Zn6SiGe2O12 (P1)

Zn6SiGe2O12 was modelled from Zn2SiO4 (R-3) by replacing 66.7% of the Si by Ge in an ordered pattern.

Our DFT code relaxed the cell in r2SCAN, with our DFT code's soft PAW datasets, plane waves to 500 eV, Gaussian smearing of 0.02 eV. That geometry also served for the hybrid HSE06 (our DFT code).

Computing times, on virtual CPUs of a shared AMD EPYC server
Method | k-points | One run
r2SCAN (our DFT code) | 3×3×3 | 2.6 min on 4 CPUs
r2SCAN-L (VASP) | 3×3×3 | not given
r2SCAN+D3(BJ) (our DFT code) | 3×3×3 | 1.9 min on 2 CPUs
DD-RSH-CAM (our DFT code) | 2×2×2 | 3.6 min on 2 CPUs
HSE06 (our DFT code) | 2×2×2 | 2.9 min on 2 CPUs
One run is the wall time to compute the 42-atom cell from scratch, at fixed geometry with those k-points, plus any analysis of its bands, orbitals and charges, which differs between methods. One run of DD-RSH-CAM (our DFT code) leaves out the run for its permittivity. Semilocal runs correct the energies, forces and stresses of HSE06 (our DFT code) for a coarse k-mesh, and a single run's time leaves them out.

The HSE06 k-mesh is coarse, which can put its gap about 0.05 eV off.

Property | Method and value
Band gap (eV) | r2SCAN gives 2.95, HSE06 gives 4.29
Formation energy (eV/atom) | r2SCAN gives −1.913
Volume per atom (Å³) | r2SCAN gives 12.98
Mean static permittivity | r2SCAN gives 7.6

In r2SCAN the gap is direct; the valence edge is mainly O p; the conduction edge is mainly Zn s and O s. The hybrid DD-RSH-CAM in our DFT code disagrees on the band gap, giving 6.52 eV.

At 0 K, r2SCAN finds no imaginary vibration at the zone centre.

The crystal is triclinic (P1). Its primitive cell in POSCAR format:
Zn6SiGe2O12
1.0
7.0793 4.0801 3.1368
-7.077 4.0716 3.1427
-0.0062 -8.1663 3.1588
O Ge Si Zn
24 4 2 12
Direct
0.6374 0.9687 0.6504
0.9623 0.6433 0.6421
0.6471 0.6333 0.9648
0.3654 0.0359 0.3523
0.033 0.3529 0.366
0.3539 0.3551 0.0366
0.2815 0.6112 0.3136
0.6018 0.3112 0.2655
0.3155 0.2797 0.6144
0.7333 0.398 0.6894
0.3847 0.6836 0.7197
0.6867 0.7206 0.3911
0.9707 0.3022 0.013
0.3149 0.0254 0.9782
0.0131 0.9699 0.3008
0.024 0.6883 0.9721
0.697 0.9852 0.0266
0.9913 0.0308 0.6962
0.7519 0.0762 0.4211
0.4187 0.7487 0.0731
0.0651 0.4278 0.7544
0.2472 0.9232 0.5795
0.571 0.2482 0.934
0.9274 0.5808 0.2483
0.7704 0.9468 0.5376
0.5351 0.7669 0.9439
0.2312 0.0542 0.4647
0.056 0.4639 0.2315
0.9447 0.5376 0.767
0.4616 0.2325 0.0549
0.3925 0.7966 0.5574
0.7984 0.5561 0.3919
0.5626 0.3886 0.7978
0.6109 0.2089 0.4404
0.1977 0.4398 0.612
0.4439 0.6039 0.2006
0.1072 0.2792 0.874
0.873 0.1036 0.273
0.2738 0.8739 0.1026
0.8971 0.7234 0.1204
0.1288 0.8937 0.7306
0.7204 0.1302 0.8968